Relaxed structures: Ta2S5

Hydrostatic pressure was applied to Ta2S5. The atoms and the lattice relaxed at each pressure.

Ta2S5 (C2/m), at 0.5 GPa, relaxed in PBEsol (GPAW):
{"group": "C2/m", "cell": {"a": 15.066, "b": 4.663, "c": 4.929, "beta": 91.29}, "sites": [["S", "2a", 0, 0, 0], ["S", "4i", 0.153, 0, 0.5338], ["S", "4i", 0.1818, 0.5, 0.9759], ["Ta", "4i", 0.1522, 0, 0.0912]]}

Ta2S5 (C2/m), at 1 GPa, relaxed in PBEsol (GPAW):
{"group": "C2/m", "cell": {"a": 14.793, "b": 4.694, "c": 4.914, "beta": 91.13}, "sites": [["S", "2a", 0, 0, 0], ["S", "4i", 0.155, 0, 0.5329], ["S", "4i", 0.1765, 0.5, 0.9695], ["Ta", "4i", 0.1552, 0, 0.089]]}

Ta2S5 (C2/m), at 2 GPa, relaxed in PBEsol (GPAW) (doubtful):
{"group": "C2/m", "cell": {"a": 14.327, "b": 4.766, "c": 4.83, "beta": 90.07}, "sites": [["S", "2a", 0, 0, 0], ["S", "4i", 0.1592, 0, 0.4718], ["S", "4i", 0.1666, 0.5, 0.0216], ["Ta", "4i", 0.1607, 0, 0.9272]]}
